Relaxed structures: NbPt2Se3Te3

In NbPt2Se3Te3, a fraction x of the Se atoms was replaced by S. Every composition used one cell of 9 atoms with 3 of these sites, and the atoms and the lattice relaxed.

NbPt2Se3Te3 (Cm), relaxed in r2SCAN+rVV10 (VASP):
{"group": "Cm", "cell": {"a": 19.109, "b": 3.756, "c": 6.303, "beta": 90.4}, "sites": [["Nb", "2a", 0.4755, 0.5, 0.0168], ["Pt", "2a", 0.1725, 0.5, 0.9955], ["Pt", "2a", 0.3449, 0, 0.0015], ["Se", "2a", 0.23, 0, 0.7869], ["Se", "2a", 0.2846, 0.5, 0.2112], ["Se", "2a", 0.4446, 0, 0.2816], ["Te", "2a", 0.0543, 0.5, 0.7708], ["Te", "2a", 0.1127, 0, 0.2276], ["Te", "2a", 0.381, 0.5, 0.7081]]}

NbPt2Se2STe3 (Cm), relaxed in rev-vdW-DF2 (VASP):
{"group": "Cm", "cell": {"a": 19.071, "b": 3.74, "c": 6.086, "beta": 91.02}, "sites": [["Nb", "2a", 0.4733, 0.5, 0.9757], ["Pt", "2a", 0.1721, 0.5, 0.0038], ["Pt", "2a", 0.3474, 0, 0.9933], ["S", "2a", 0.4438, 0, 0.7273], ["Se", "2a", 0.2326, 0, 0.2216], ["Se", "2a", 0.2827, 0.5, 0.7758], ["Te", "2a", 0.0547, 0.5, 0.2368], ["Te", "2a", 0.1091, 0, 0.7592], ["Te", "2a", 0.3843, 0.5, 0.3064]]}

NbPt2SeS2Te3 (Cm), relaxed in rev-vdW-DF2 (VASP):
{"group": "Cm", "cell": {"a": 18.833, "b": 3.702, "c": 6.214, "beta": 92.28}, "sites": [["Nb", "2a", 0.473, 0.5, 0.9879], ["Pt", "2a", 0.174, 0.5, 0.0019], ["Pt", "2a", 0.3454, 0, 0.9937], ["S", "2a", 0.2348, 0, 0.1918], ["S", "2a", 0.4419, 0, 0.7411], ["Se", "2a", 0.2819, 0.5, 0.768], ["Te", "2a", 0.0588, 0.5, 0.2404], ["Te", "2a", 0.1069, 0, 0.7666], ["Te", "2a", 0.3833, 0.5, 0.3085]]}

NbPt2S3Te3 (Cm), relaxed in rev-vdW-DF2 (VASP):
{"group": "Cm", "cell": {"a": 18.672, "b": 3.674, "c": 6.173, "beta": 90.97}, "sites": [["Nb", "2a", 0.4727, 0.5, 0.0216], ["Pt", "2a", 0.1755, 0.5, 0.9974], ["Pt", "2a", 0.3442, 0, 0.0077], ["S", "2a", 0.2311, 0, 0.7987], ["S", "2a", 0.2867, 0.5, 0.207], ["S", "2a", 0.444, 0, 0.2707], ["Te", "2a", 0.054, 0.5, 0.7654], ["Te", "2a", 0.1131, 0, 0.2399], ["Te", "2a", 0.3786, 0.5, 0.6916]]}
